Relaxed structures: MnTiO4

Biaxial strain was applied to MnTiO4 in the (100) plane. Positive strain is tensile. Indices refer to the conventional cell of the ordered crystal (Cmmm). On the tetragonal axes of the simpler crystal in which Mn and Ti aren't told apart, (100) is of the type {110}. The atoms and the rest of the lattice relaxed, so that the only stress is the imposed one.

MnTiO4 (Cmmm), +0.8% biaxial strain in the (100) plane, spin-polarized, relaxed in LDA (VASP):
{"group": "Cmmm", "cell": {"a": 6.261, "b": 6.383, "c": 2.887}, "sites": [["Mn", "2a", 0, 0, 0], ["O", "4g", 0.2009, 0.5, 0], ["O", "4j", 0, 0.1882, 0.5], ["Ti", "2c", 0, 0.5, 0.5]]}

MnTiO4 (Cmmm), +1.6% biaxial strain in the (100) plane, spin-polarized, relaxed in LDA (VASP):
{"group": "Cmmm", "cell": {"a": 6.242, "b": 6.434, "c": 2.91}, "sites": [["Mn", "2a", 0, 0, 0], ["O", "4g", 0.2002, 0.5, 0], ["O", "4j", 0, 0.1877, 0.5], ["Ti", "2c", 0, 0.5, 0.5]]}

MnTiO4 (Cmmm), +2.4% biaxial strain in the (100) plane, spin-polarized, relaxed in LDA (VASP):
{"group": "Cmmm", "cell": {"a": 6.222, "b": 6.485, "c": 2.933}, "sites": [["Mn", "2a", 0, 0, 0], ["O", "4g", 0.1995, 0.5, 0], ["O", "4j", 0, 0.1872, 0.5], ["Ti", "2c", 0, 0.5, 0.5]]}

MnTiO4 (Cmmm), +2.4% biaxial strain in the (100) plane, other dimensions held, spin-polarized, relaxed in LDA (VASP):
{"group": "Cmmm", "cell": {"a": 6.281, "b": 6.485, "c": 2.933}, "sites": [["Mn", "2a", 0, 0, 0], ["O", "4g", 0.1994, 0.5, 0], ["O", "4j", 0, 0.1869, 0.5], ["Ti", "2c", 0, 0.5, 0.5]]}
